Relaxed structures: WReS2Se2

Biaxial strain was applied to WReS2Se2 in the (11-20) plane. Positive strain is tensile. Indices refer to the conventional cell of the ordered crystal (P-6m2). The atoms and the rest of the lattice relaxed, so that the only stress is the imposed one.

WReS2Se2 (P-6m2), unstable to distortion according to a learned potential, relaxed in PBE+D3(BJ) (GPAW):
{"group": "P-6m2", "cell": {"a": 3.15, "c": 12.635}, "sites": [["Re", "1c", "1/3", "2/3", 0], ["S", "2h", "1/3", "2/3", 0.3749], ["Se", "2g", 0, 0, 0.1397], ["W", "1b", 0, 0, 0.5]]}

WReS2Se2 (P-6m2), -1.6% biaxial strain in the (11-20) plane, relaxed in PBE+D3(BJ) (GPAW):
{"group": "Amm2", "cell": {"a": 12.432, "b": 3.164, "c": 5.369}, "sites": [["Re", "2a", 0, 0, 0.6662], ["S", "4c", 0.3726, 0, 0.6689], ["Se", "4c", 0.1423, 0, 0.331], ["W", "2b", 0.5, 0, 0.3341]]}

WReS2Se2 (P-6m2), -0.8% biaxial strain in the (11-20) plane, relaxed in PBE+D3(BJ) (GPAW):
{"group": "Amm2", "cell": {"a": 12.533, "b": 3.156, "c": 5.413}, "sites": [["Re", "2a", 0, 0, 0.6663], ["S", "4c", 0.3737, 0, 0.6678], ["Se", "4c", 0.141, 0, 0.3321], ["W", "2b", 0.5, 0, 0.3338]]}

WReS2Se2 (P-6m2), +0.8% biaxial strain in the (11-20) plane, relaxed in PBE+D3(BJ) (GPAW):
{"group": "Amm2", "cell": {"a": 12.736, "b": 3.145, "c": 5.5}, "sites": [["Re", "2a", 0, 0, 0.3332], ["S", "4c", 0.3761, 0, 0.3342], ["Se", "4c", 0.1383, 0, 0.6657], ["W", "2b", 0.5, 0, 0.6669]]}

WReS2Se2 (P-6m2), +1.6% biaxial strain in the (11-20) plane, relaxed in PBE+D3(BJ) (GPAW):
{"group": "Amm2", "cell": {"a": 12.837, "b": 3.141, "c": 5.544}, "sites": [["Re", "2a", 0, 0, 0.333], ["S", "4c", 0.3773, 0, 0.3352], ["Se", "4c", 0.1369, 0, 0.6647], ["W", "2b", 0.5, 0, 0.6674]]}

WReS2Se2 (P-6m2), +1.6% biaxial strain in the (11-20) plane, other dimensions held, relaxed in PBE+D3(BJ) (GPAW):
{"group": "Amm2", "cell": {"a": 12.837, "b": 3.15, "c": 5.544}, "sites": [["Re", "2a", 0, 0, 0.3329], ["S", "4c", 0.3774, 0, 0.335], ["Se", "4c", 0.1367, 0, 0.6649], ["W", "2b", 0.5, 0, 0.6674]]}
